Hexagonal GdMnPb from first principles

This crystal was built from GdCuPb (P63/mmc) by replacing Cu by Mn.

Method
Structure relaxed by PBE in the program VASP.

Computing times, on virtual CPUs of a shared server
Method | k-points | One run
PBE (VASP) | 9×9×5 | 6.5 min on 16 CPUs
One run is the wall time to compute the 6-atom cell from scratch, at fixed geometry with those k-points, plus any analysis of its bands, orbitals and charges, which differs between methods.

A machine-learned potential finds that this structure, once disturbed, distorts and gains at least 28 meV per atom. The density of states is a broadened average over interpolated bands, and can be 20% or more from the value at the Fermi level itself. The formation energy's elemental references include antiferromagnetic fcc Mn. PBE: Without U the 4f levels lie too near the Fermi level. Bulk GdMnPb was computed with parallel spins. At its relaxed geometry under PBE, one antiparallel start ends about 90 meV per magnetic atom lower, so the moment, gap and stability given are not the ground state's.

Structure
{"space_group": "P63/mmc (No. 194)", "abc_angstrom": [4.891, 4.891, 6.935], "angles": [90, 90, 120], "sites": [["Mn", "2c", 0.3333, 0.6667, 0.25], ["Gd", "2a", 0, 0, 0], ["Pb", "2d", 0.6667, 0.3333, 0.25]]}

Properties
Method | Formation energy (eV/atom) | Spin moment per atom (μB) | Volume per atom (Å³) | Density of states at E_F (states/eV per atom)
PBE | −0.073 | 3.54 | 23.94 | 1.55

It has no band gap in PBE, and the states at the Fermi level are mainly Mn d and Gd f. The machine-learned potential SevenNet-l3i5 has no result, as it relaxes the crystal to another structure.